Relaxed structures: TiPtGe

Superlattices of TiPtGe and TiPtSi were built with (001) interfaces. Each has n planes of Ge and then n of Si, and n was varied. Indices refer to the conventional cell of the ordered crystal (F-43m). Each stands free: its atoms and lattice relaxed, so the two kinds of layer share one in-plane lattice. The two pure crystals are given unstrained, in the same structure.

Ti2Pt2SiGe (P-4m2), 2 + 2 superlattice, relaxed in PBE (GPAW):
{"group": "P-4m2", "cell": {"a": 4.202, "c": 11.898}, "sites": [["Ge", "2g", 0, 0.5, 0.3735], ["Pt", "1a", 0, 0, 0], ["Pt", "1d", 0, 0, 0.5], ["Pt", "2f", 0.5, 0.5, 0.2443], ["Si", "2g", 0, 0.5, 0.8763], ["Ti", "2g", 0, 0.5, 0.1224], ["Ti", "2g", 0, 0.5, 0.6275]]}
